Relaxed structures: Na2AuSn3

In Na2AuSn3, one Na atom in 8 (6-fold site) was replaced by Cd, In or W. All runs used one cell of 24 atoms, in which the atoms and the lattice relaxed.

Na2AuSn3 (P63/mmc), relaxed in SG4 (VASP):
{"group": "P6_3/mmc", "cell": {"a": 9.629, "c": 7.468}, "sites": [["Au", "4f", "1/3", "2/3", 0.5487], ["Na", "2b", 0, 0, 0.25], ["Na", "6h", 0.0644, 0.5322, 0.25], ["Sn", "12k", 0.1712, 0.3424, 0.5527]]}

Na2AuSn3 (P63/mmc), relaxed in r2SCAN+rVV10 (our DFT code):
{"group": "P6_3/mmc", "cell": {"a": 9.638, "c": 7.479}, "sites": [["Au", "4f", "1/3", "2/3", 0.5405], ["Na", "2b", 0, 0, 0.25], ["Na", "6h", 0.0643, 0.5321, 0.25], ["Sn", "12k", 0.1712, 0.3423, 0.5534]]}

Cd substituting for Na (6-fold site) in Na2AuSn3 (P63/mmc), 1 in 8, relaxed in r2SCAN (our DFT code):
{"group": "P-6m2", "cell": {"a": 9.695, "c": 7.56}, "sites": [["Au", "2h", "1/3", "2/3", 0.2844], ["Au", "2i", "2/3", "1/3", 0.2075], ["Cd", "1b", 0, 0, 0.5], ["Na", "1a", 0, 0, 0], ["Na", "3j", 0.0644, 0.5322, 0], ["Na", "3k", 0.5329, 0.0657, 0.5], ["Sn", "6n", 0.1705, 0.3411, 0.3057], ["Sn", "6n", 0.3431, 0.1715, 0.1964]]}

Cd substituting for Na (6-fold site) in Na2AuSn3 (P63/mmc), 1 in 8, relaxed in PBEsol (our DFT code):
{"group": "P-6m2", "cell": {"a": 9.65, "c": 7.5}, "sites": [["Au", "2h", "1/3", "2/3", 0.2948], ["Au", "2i", "2/3", "1/3", 0.2001], ["Cd", "1b", 0, 0, 0.5], ["Na", "1a", 0, 0, 0], ["Na", "3j", 0.0662, 0.5331, 0], ["Na", "3k", 0.5333, 0.0666, 0.5], ["Sn", "6n", 0.1705, 0.341, 0.3048], ["Sn", "6n", 0.343, 0.1715, 0.1975]]}

Cd substituting for Na (6-fold site) in Na2AuSn3 (P63/mmc), 1 in 8, relaxed in r2SCAN+rVV10 (our DFT code):
{"group": "P-6m2", "cell": {"a": 9.656, "c": 7.475}, "sites": [["Au", "2h", "1/3", "2/3", 0.2844], ["Au", "2i", "2/3", "1/3", 0.2077], ["Cd", "1b", 0, 0, 0.5], ["Na", "1a", 0, 0, 0], ["Na", "3j", 0.0626, 0.5313, 0], ["Na", "3k", 0.5321, 0.0641, 0.5], ["Sn", "6n", 0.1705, 0.3411, 0.3043], ["Sn", "6n", 0.343, 0.1715, 0.1976]]}

In substituting for Na (6-fold site) in Na2AuSn3 (P63/mmc), 1 in 8, relaxed in r2SCAN (our DFT code):
{"group": "P-6m2", "cell": {"a": 9.752, "c": 7.517}, "sites": [["Au", "2h", "1/3", "2/3", 0.2104], ["Au", "2i", "2/3", "1/3", 0.2927], ["In", "1a", 0, 0, 0], ["Na", "1b", 0, 0, 0.5], ["Na", "3j", 0.5332, 0.0664, 0], ["Na", "3k", 0.0654, 0.5327, 0.5], ["Sn", "6n", 0.1718, 0.3436, 0.1967], ["Sn", "6n", 0.3438, 0.1719, 0.3037]]}

In substituting for Na (6-fold site) in Na2AuSn3 (P63/mmc), 1 in 8, relaxed in PBEsol (our DFT code):
{"group": "P-6m2", "cell": {"a": 9.695, "c": 7.466}, "sites": [["Au", "2h", "1/3", "2/3", 0.2982], ["Au", "2i", "2/3", "1/3", 0.1999], ["In", "1b", 0, 0, 0.5], ["Na", "1a", 0, 0, 0], ["Na", "3j", 0.0664, 0.5332, 0], ["Na", "3k", 0.5338, 0.0675, 0.5], ["Sn", "6n", 0.1716, 0.3432, 0.3024], ["Sn", "6n", 0.3435, 0.1717, 0.1973]]}

In substituting for Na (6-fold site) in Na2AuSn3 (P63/mmc), 1 in 8, relaxed in SG4 (VASP):
{"group": "P-6m2", "cell": {"a": 9.69, "c": 7.414}, "sites": [["Au", "2h", "1/3", "2/3", 0.2017], ["Au", "2i", "2/3", "1/3", 0.3], ["In", "1a", 0, 0, 0], ["Na", "1b", 0, 0, 0.5], ["Na", "3j", 0.5322, 0.0644, 0], ["Na", "3k", 0.0631, 0.5315, 0.5], ["Sn", "6n", 0.1715, 0.3431, 0.199], ["Sn", "6n", 0.3434, 0.1717, 0.3012]]}

In substituting for Na (6-fold site) in Na2AuSn3 (P63/mmc), 1 in 8, relaxed in r2SCAN+rVV10 (our DFT code):
{"group": "P-6m2", "cell": {"a": 9.706, "c": 7.442}, "sites": [["Au", "2h", "1/3", "2/3", 0.2899], ["Au", "2i", "2/3", "1/3", 0.2072], ["In", "1b", 0, 0, 0.5], ["Na", "1a", 0, 0, 0], ["Na", "3j", 0.0637, 0.5318, 0], ["Na", "3k", 0.5325, 0.065, 0.5], ["Sn", "6n", 0.1717, 0.3435, 0.3022], ["Sn", "6n", 0.3436, 0.1718, 0.1973]]}

W substituting for Na (6-fold site) in Na2AuSn3 (P63/mmc), 1 in 8, spin-polarized, relaxed in r2SCAN (our DFT code):
{"group": "Amm2", "cell": {"a": 7.617, "b": 9.574, "c": 16.957}, "sites": [["Au", "4c", 0.2071, 0, 0.6589], ["Au", "4c", 0.2984, 0, 0.3454], ["Na", "2a", 0, 0, 0.477], ["Na", "2a", 0, 0, 0.9935], ["Na", "2b", 0.5, 0, 0.5332], ["Na", "4d", 0, 0.1901, 0.2754], ["Na", "4e", 0.5, 0.1999, 0.7371], ["Sn", "4c", 0.1906, 0, 0.818], ["Sn", "4c", 0.3095, 0, 0.1819], ["Sn", "8f", 0.1956, 0.2463, 0.0918], ["Sn", "8f", 0.2975, 0.2478, 0.9219], ["W", "2b", 0.5, 0, 0.9083]]}

W substituting for Na (6-fold site) in Na2AuSn3 (P63/mmc), 1 in 8, spin-polarized, relaxed in PBEsol (our DFT code) (doubtful):
{"group": "Amm2", "cell": {"a": 7.449, "b": 9.495, "c": 17.149}, "sites": [["Au", "4c", 0.1956, 0, 0.3502], ["Au", "4c", 0.3043, 0, 0.6581], ["Na", "2a", 0, 0, 0.5351], ["Na", "2b", 0.5, 0, 0.4778], ["Na", "2b", 0.5, 0, 0.9883], ["Na", "4d", 0, 0.1988, 0.7372], ["Na", "4e", 0.5, 0.1912, 0.2774], ["Sn", "4c", 0.1934, 0, 0.1888], ["Sn", "4c", 0.2971, 0, 0.8148], ["Sn", "8f", 0.2041, 0.2462, 0.9231], ["Sn", "8f", 0.3015, 0.2434, 0.0921], ["W", "2a", 0, 0, 0.907]]}

W substituting for Na (6-fold site) in Na2AuSn3 (P63/mmc), 1 in 8, spin-polarized, relaxed in r2SCAN+rVV10 (our DFT code):
{"group": "Amm2", "cell": {"a": 7.539, "b": 9.533, "c": 16.885}, "sites": [["Au", "4c", 0.2017, 0, 0.3459], ["Au", "4c", 0.2931, 0, 0.6602], ["Na", "2a", 0, 0, 0.534], ["Na", "2b", 0.5, 0, 0.4781], ["Na", "2b", 0.5, 0, 0.9946], ["Na", "4d", 0, 0.2008, 0.7387], ["Na", "4e", 0.5, 0.1911, 0.2754], ["Sn", "4c", 0.1914, 0, 0.1824], ["Sn", "4c", 0.3083, 0, 0.8191], ["Sn", "8f", 0.2038, 0.2484, 0.9227], ["Sn", "8f", 0.3033, 0.2467, 0.0924], ["W", "2a", 0, 0, 0.9114]]}
